Monoclinic SnGe2CSi8 from first principles

SnGe2CSi8 was derived from SnGe3Si8 (Cm; itself made from Si by substitution) by replacing 33.3% of the Ge by C in an ordered pattern.

How was it computed?
PBE: plane-wave DFT, gave the structure
PET-OMat-S: machine-learned potential, relaxed for itself

Computing times, on virtual CPUs of a shared Intel Xeon (Granite Rapids) server
Method | k-points | One run
PBE | 9×5×3 | 3.2 min on 1 CPU
r2SCAN | 9×5×3 | 1.7 min on 1 CPU
PET-OMat-S | n/a | under 1 s on 1 CPU
One run is the wall time to compute the 12-atom cell from scratch, at fixed geometry with those k-points, plus any analysis of its bands, orbitals and charges, which differs between methods.

The density of states is a broadened average over interpolated bands, and can be 20% or more from the value at the Fermi level itself. The formation energy's elemental references include diamond-cubic C.

Where are the atoms?
data_SnGe2CSi8
_symmetry_space_group_name_H-M 'Cm'
_symmetry_Int_Tables_number 8
_cell_length_a 19.893
_cell_length_b 3.797
_cell_length_c 6.359
_cell_angle_alpha 90
_cell_angle_beta 90.3
_cell_angle_gamma 90
loop_
_atom_site_label
_atom_site_fract_x
_atom_site_fract_y
_atom_site_fract_z
Si1 0.1142 0 0.9283
Si2 0.0963 0 0.5557
Si3 0.778 0 0.9285
Si4 0.7784 0 0.5579
Si5 0.2233 0 0.0517
Si6 0.4421 0 0.9224
Si7 0.4604 0 0.5537
Si8 0.8879 0 0.0482
C1 0.5541 0 0.4743
Ge1 0.2151 0 0.4317
Ge2 0.8957 0 0.4283
Sn1 0.5546 0 0.1193

What does the calculation predict?
Property | PBE | PET-OMat-S
Formation energy (eV/atom) | 0.203 | 0.195
Volume per atom (Å³) | 20.02 | 20.00
Bulk modulus (GPa) | n/a | 82
Density of states within 0.4 eV of E_F (states/eV per atom) | 0.10 | n/a

It has no band gap in PBE.

What is known of its stability?
At 0 K, PBE finds no imaginary vibration at the zone centre. In PBE it is unstable against its elements.